Relaxed structures: InGaSe2

In InGaSe2, every In atom was replaced by Ag or Tl. Each began in the structure of InGaSe2, and the atoms and the lattice relaxed within its symmetry.

InGaSe2 (Pmn21), relaxed in PBEsol (our DFT code):
{"group": "Pmn2_1", "cell": {"a": 3.962, "b": 4.556, "c": 10.559}, "sites": [["Ga", "2a", 0, 0.881, 0.1213], ["In", "2a", 0, 0.6523, 0.8901], ["Se", "2a", 0, 0.7341, 0.3446], ["Se", "2a", 0, 0.7844, 0.6441]]}

InGaSe2 (Pmn21), relaxed in LDA (VASP):
{"group": "Pmn2_1", "cell": {"a": 3.934, "b": 4.459, "c": 10.487}, "sites": [["Ga", "2a", 0, 0.8815, 0.1212], ["In", "2a", 0, 0.6554, 0.8903], ["Se", "2a", 0, 0.7385, 0.3453], ["Se", "2a", 0, 0.7786, 0.6432]]}

InGaSe2 (Pmn21), relaxed in N12 (VASP) (doubtful: it relaxed to a cell whose proportions differ from the given one's by over 8%):
{"group": "Pmn2_1", "cell": {"a": 3.95, "b": 4.915, "c": 10.466}, "sites": [["Ga", "2a", 0, 0.8683, 0.1219], ["In", "2a", 0, 0.6494, 0.8885], ["Se", "2a", 0, 0.6971, 0.3403], ["Se", "2a", 0, 0.828, 0.6493]]}

InGaSe2 (Pmn21), relaxed in r2SCAN (our DFT code) (doubtful: it relaxed to a cell whose proportions differ from the given one's by over 8%):
{"group": "Pmn2_1", "cell": {"a": 3.967, "b": 4.988, "c": 10.498}, "sites": [["Ga", "2a", 0, 0.8666, 0.1218], ["In", "2a", 0, 0.6515, 0.889], ["Se", "2a", 0, 0.6904, 0.3389], ["Se", "2a", 0, 0.8337, 0.6503]]}

AgGaSe2 (Amm2), unstable to distortion according to a learned potential, relaxed in PBEsol (our DFT code):
{"group": "Amm2", "cell": {"a": 3.662, "b": 3.64, "c": 12.976}, "sites": [["Ag", "2a", 0, 0, 0.128], ["Ga", "2b", 0.5, 0, 0.8377], ["Se", "2a", 0, 0, 0.3894], ["Se", "2b", 0.5, 0, 0.645]]}

AgGaSe2 (Amm2), unstable to distortion according to a learned potential, relaxed in N12 (VASP):
{"group": "Amm2", "cell": {"a": 3.657, "b": 3.66, "c": 13.62}, "sites": [["Ag", "2a", 0, 0, 0.1421], ["Ga", "2b", 0.5, 0, 0.8303], ["Se", "2a", 0, 0, 0.3801], ["Se", "2b", 0.5, 0, 0.6475]]}

AgGaSe2 (Amm2), unstable to distortion according to a learned potential, relaxed in r2SCAN (our DFT code):
{"group": "Amm2", "cell": {"a": 3.69, "b": 3.672, "c": 13.314}, "sites": [["Ag", "2a", 0, 0, 0.1286], ["Ga", "2b", 0.5, 0, 0.8362], ["Se", "2a", 0, 0, 0.3867], ["Se", "2b", 0.5, 0, 0.6485]]}

TlGaSe2 (Pmn21), relaxed in PBEsol (our DFT code):
{"group": "Pmn2_1", "cell": {"a": 3.987, "b": 4.597, "c": 10.71}, "sites": [["Ga", "2a", 0, 0.9152, 0.1298], ["Se", "2a", 0, 0.7382, 0.3398], ["Se", "2a", 0, 0.7623, 0.6345], ["Tl", "2a", 0, 0.6837, 0.8959]]}

TlGaSe2 (Pmn21), relaxed in LDA (VASP):
{"group": "Pmn2_1", "cell": {"a": 3.96, "b": 4.504, "c": 10.615}, "sites": [["Ga", "2a", 0, 0.9144, 0.1287], ["Se", "2a", 0, 0.7421, 0.341], ["Se", "2a", 0, 0.7574, 0.6345], ["Tl", "2a", 0, 0.6857, 0.8958]]}

TlGaSe2 (Pmn21), relaxed in N12 (VASP):
{"group": "Pmn2_1", "cell": {"a": 3.979, "b": 4.838, "c": 10.772}, "sites": [["Ga", "2a", 0, 0.9143, 0.1327], ["Se", "2a", 0, 0.7202, 0.3342], ["Se", "2a", 0, 0.7866, 0.6358], ["Tl", "2a", 0, 0.6747, 0.8973]]}

TlGaSe2 (Pmn21), relaxed in r2SCAN (our DFT code):
{"group": "Pmn2_1", "cell": {"a": 3.986, "b": 4.91, "c": 10.741}, "sites": [["Ga", "2a", 0, 0.9046, 0.1305], ["Se", "2a", 0, 0.7106, 0.3332], ["Se", "2a", 0, 0.7983, 0.6386], ["Tl", "2a", 0, 0.6732, 0.8976]]}

AgGaSe2 (Pmn21), held on the lattice of InGaSe2, relaxed in PBEsol (our DFT code):
{"group": "Pmn2_1", "cell": {"a": 3.963, "b": 4.552, "c": 10.559}, "sites": [["Ag", "2a", 0, 0.7899, 0.8768], ["Ga", "2a", 0, 0.7531, 0.1397], ["Se", "2a", 0, 0.5758, 0.3539], ["Se", "2a", 0, 0.924, 0.6296]]}
